Computed properties of CuScPCl (R3m)

This crystal was built from CuGaAsCl (R3m; itself made from CdS by substitution) by replacing Ga by Sc, then replacing As by P.

Method
VASP relaxed the cell in PBE+D3(BJ), with PBE PAW potentials (P, Cl, Sc_sv, Cu), a 500 eV cutoff, Gaussian smearing of 0.1 eV. That geometry also served for r2SCAN+D3(BJ)-ATM (our DFT code) and LDA (our DFT code).

Computing times, on virtual CPUs of a shared Intel Xeon (Granite Rapids) server
Method | k-points | One run
PBE+D3(BJ) (VASP) | 11×11×11 | not given
LDA (our DFT code) | 11×11×11 | 4.5 min on 1 CPU
r2SCAN+D3(BJ)-ATM (our DFT code) | 11×11×11 | 5.3 min on 2 CPUs
One run is the wall time to compute the 4-atom cell from scratch, at fixed geometry with those k-points, plus any analysis of its bands, orbitals and charges, which differs between methods.

The density of states is a broadened average over interpolated bands, and can be 20% or more from the value at the Fermi level itself. In a related crystal, the density of states at E_F still moved on a denser k-mesh. The formation energy's elemental references include orthorhombic P. The Fermi velocity is from interpolated bands, which at times puts it 10 to 20% too low. The spins were started parallel, and another order may lie lower.

Properties
Property | PBE+D3(BJ) | r2SCAN+D3(BJ)-ATM | LDA
Formation energy (eV/atom) | −0.715 | n/a | n/a
Spin moment per atom (μB) | 0.11 | 0.12 | 0.00
Volume per atom (Å³) | 21.09 | n/a | n/a
Density of states at E_F (states/eV per atom) | 0.66 | 0.54 | 0.92
Mean Fermi velocity (10⁵ m/s) | 2.5 | 3.0 | 2.0

It has no band gap in PBE+D3(BJ). PBE+D3(BJ) in our DFT code has no result, as its electronic state failed the program's own checks.

Structure
The crystal is trigonal, R3m (No. 160, hexagonal axes), with a = 3.775 Å, c = 20.501 Å. Its sites are Cl 3a (0, 0, 0.3737); Cu 3a (0, 0, 0.5465); Sc 3a (0, 0, 0.9746); P 3a (0, 0, 0.8552).